Relaxed structures: Cd2Cl3Br

In Cd2Cl3Br, a fraction x of the Cd atoms was replaced by Zn. Every composition used one cell of 12 atoms with 4 of these sites, and the atoms and the lattice relaxed.

ZnCdCl3Br (P3m1), relaxed in PBE+D3(BJ):
{"group": "P3m1", "cell": {"a": 3.745, "c": 11.93}, "sites": [["Br", "1c", "2/3", "1/3", 0.1154], ["Cd", "1a", 0, 0, 0.504], ["Cl", "1b", "1/3", "2/3", 0.3778], ["Cl", "1b", "1/3", "2/3", 0.8819], ["Cl", "1c", "2/3", "1/3", 0.6295], ["Zn", "1a", 0, 0, 0.9915]]}
